Relaxed structures: Pt8In

In Pt8In, a fraction x of the Pt atoms was replaced by Pd. Every composition used one cell of 9 atoms with 8 of these sites, and the atoms and the lattice relaxed.

Pt8In (I4/mmm), relaxed in PBEsol (our DFT code):
{"group": "I4/mmm", "cell": {"a": 8.379, "c": 3.952}, "sites": [["In", "2a", 0, 0, 0], ["Pt", "8h", 0.1676, 0.1676, 0.5], ["Pt", "8i", 0, 0.3339, 0]]}

Pt8In (I4/mmm), relaxed in N12 (VASP):
{"group": "I4/mmm", "cell": {"a": 8.403, "c": 3.965}, "sites": [["In", "2a", 0, 0, 0], ["Pt", "8h", 0.1675, 0.1675, 0.5], ["Pt", "8i", 0, 0.3339, 0]]}

Pt8In (I4/mmm), relaxed in HSE06 (our DFT code):
{"group": "I4/mmm", "cell": {"a": 8.393, "c": 3.97}, "sites": [["In", "2a", 0, 0, 0], ["Pt", "8h", 0.167, 0.167, 0.5], ["Pt", "8i", 0, 0.3338, 0]]}

Pt8In (I4/mmm), relaxed in HISS (our DFT code):
{"group": "I4/mmm", "cell": {"a": 8.361, "c": 3.959}, "sites": [["In", "2a", 0, 0, 0], ["Pt", "8h", 0.1665, 0.1665, 0.5], ["Pt", "8i", 0, 0.3336, 0]]}

Pd2Pt6In (Imm2), relaxed in PBEsol (our DFT code):
{"group": "Imm2", "cell": {"a": 3.915, "b": 8.378, "c": 8.385}, "sites": [["In", "2a", 0, 0, 0.0027], ["Pd", "4d", 0, 0.3328, 0.667], ["Pt", "2a", 0, 0, 0.3355], ["Pt", "2a", 0, 0, 0.6664], ["Pt", "4d", 0, 0.3317, 0.3316], ["Pt", "4d", 0, 0.3345, 0.9991]]}

Pd2Pt6In (Imm2), relaxed in HISS (our DFT code):
{"group": "Imm2", "cell": {"a": 3.822, "b": 8.47, "c": 8.518}, "sites": [["In", "2a", 0, 0, 0.0032], ["Pd", "4d", 0, 0.3336, 0.6662], ["Pt", "2a", 0, 0, 0.3356], ["Pt", "2a", 0, 0, 0.6669], ["Pt", "4d", 0, 0.3329, 0.3324], ["Pt", "4d", 0, 0.334, 0.9985]]}

Pd4Pt4In (I4/mmm), relaxed in PBEsol (our DFT code):
{"group": "I4/mmm", "cell": {"a": 8.39, "c": 3.878}, "sites": [["In", "2a", 0, 0, 0], ["Pd", "8h", 0.1677, 0.1677, 0.5], ["Pt", "8i", 0, 0.3353, 0]]}

Pd4Pt4In (I4/mmm), relaxed in N12 (VASP):
{"group": "I4/mmm", "cell": {"a": 8.433, "c": 3.886}, "sites": [["In", "2a", 0, 0, 0], ["Pd", "8h", 0.1675, 0.1675, 0.5], ["Pt", "8i", 0, 0.3353, 0]]}

Pd4Pt4In (I4/mmm), relaxed in HSE06 (our DFT code):
{"group": "I4/mmm", "cell": {"a": 8.522, "c": 3.815}, "sites": [["In", "2a", 0, 0, 0], ["Pd", "8h", 0.167, 0.167, 0.5], ["Pt", "8i", 0, 0.3353, 0]]}

Pd4Pt4In (I4/mmm), relaxed in HISS (our DFT code):
{"group": "I4/mmm", "cell": {"a": 8.525, "c": 3.786}, "sites": [["In", "2a", 0, 0, 0], ["Pd", "8h", 0.1666, 0.1666, 0.5], ["Pt", "8i", 0, 0.3353, 0]]}

Pd6Pt2In (Immm), relaxed in PBEsol (our DFT code):
{"group": "Immm", "cell": {"a": 3.897, "b": 8.304, "c": 8.384}, "sites": [["In", "2a", 0, 0, 0], ["Pd", "4g", 0, 0.335, 0], ["Pd", "8l", 0, 0.3325, 0.3316], ["Pt", "4i", 0, 0, 0.3358]]}

Pd6Pt2In (Immm), relaxed in HISS (our DFT code):
{"group": "Immm", "cell": {"a": 3.827, "b": 8.445, "c": 8.509}, "sites": [["In", "2a", 0, 0, 0], ["Pd", "4g", 0, 0.3348, 0], ["Pd", "8l", 0, 0.3339, 0.3323], ["Pt", "4i", 0, 0, 0.3349]]}

Pd8In (I4/mmm), relaxed in N12 (VASP):
{"group": "I4/mmm", "cell": {"a": 8.361, "c": 3.925}, "sites": [["In", "2a", 0, 0, 0], ["Pd", "8h", 0.1678, 0.1678, 0.5], ["Pd", "8i", 0, 0.3347, 0]]}

Pd8In (I4/mmm), relaxed in HSE06 (our DFT code):
{"group": "I4/mmm", "cell": {"a": 8.457, "c": 3.868}, "sites": [["In", "2a", 0, 0, 0], ["Pd", "8h", 0.1671, 0.1671, 0.5], ["Pd", "8i", 0, 0.3341, 0]]}

Pd8In (I4/mmm), relaxed in HISS (our DFT code):
{"group": "I4/mmm", "cell": {"a": 8.469, "c": 3.847}, "sites": [["In", "2a", 0, 0, 0], ["Pd", "8h", 0.1666, 0.1666, 0.5], ["Pd", "8i", 0, 0.3337, 0]]}
